Pb2ErNbO6 (Fm-3m)

Pb2ErNbO6 was modelled from Ba2ErNbO6 (Fm-3m) by replacing Ba by Pb.

Method
The geometry is from PBEsol (VASP, 520 eV cutoff) under symmetry constraints. Single-point runs followed with r2SCAN+SOC (VASP).

Computing times, on virtual CPUs of a shared Intel Xeon server
Method | k-points | One run
PBEsol (VASP) | 6×6×6 | 4.3 min on 16 CPUs
r2SCAN (VASP) | 6×6×6 | 13 min on 16 CPUs
MVS (VASP) | 6×6×6 | 49 min on 2 CPUs
r2SCAN+SOC (VASP) | 6×6×6 | 46 min on 16 CPUs
One run is the wall time to compute the 10-atom cell from scratch, at fixed geometry with those k-points, plus any analysis of its bands, orbitals and charges, which differs between methods.

A machine-learned potential finds that this structure, once disturbed, distorts and gains at least 68 meV per atom. PBEsol: Without U the 4f levels lie too near the Fermi level. r2SCAN+SOC: Without U the 4f levels lie too near the Fermi level; the spins' axis needn't be the easy one; such a functional's orbital moments tend to be too small, by 30 to 50% in metallic Fe and Co and several times over in CoO; the orbital moments and any gap depend on which of an open shell's states the run finds, which needn't be the lowest. The spins were started parallel, and another order may lie lower.

Structure
The crystal is cubic (Fm-3m). Its primitive cell in POSCAR format:
Pb2ErNbO6
1.0
0 4.1507 4.1507
4.1507 0 4.1507
4.1507 4.1507 0
O Nb Pb Er
6 1 2 1
Direct
0.7377 0.2623 0.2623
0.2623 0.7377 0.7377
0.2623 0.7377 0.2623
0.7377 0.2623 0.7377
0.2623 0.2623 0.7377
0.7377 0.7377 0.2623
0.5 0.5 0.5
0.25 0.25 0.25
0.75 0.75 0.75
0 0 0

Properties
Band gap (eV): PBEsol gives 0.00, r2SCAN+SOC gives 0.41
Formation energy (eV/atom): PBEsol gives −2.245
Spin moment per atom (μB): PBEsol gives 0.30, r2SCAN+SOC gives 0.30
Volume per atom (Å³): PBEsol gives 14.30

It has no band gap in PBEsol, and the states at the Fermi level are mainly Er f. The hybrid HSE06 in the program VASP has no result, as it failed a test of convergence.

Stability
At 0 K, the machine-learned potential MACE-MPA-0 finds it unstable, with imaginary vibration at the zone centre (down to 186i cm⁻¹).